Relaxed structures: CoTi2

In CoTi2, every Co atom was replaced by Ni or Ru. Each began in the structure of CoTi2, and the atoms and the lattice relaxed within its symmetry.

RuTi2 (Fm-3m), unstable to distortion according to a learned potential, relaxed in PBEsol (VASP):
{"group": "Fm-3m", "cell": {"a": 5.937}, "sites": [["Ru", "4a", 0, 0, 0], ["Ti", "8c", 0.25, 0.25, 0.25]]}

RuTi2 (Fm-3m), held on the lattice of CoTi2, relaxed in PBEsol (VASP):
{"group": "Fm-3m", "cell": {"a": 5.713}, "sites": [["Ru", "4a", 0, 0, 0], ["Ti", "8c", 0.25, 0.25, 0.25]]}
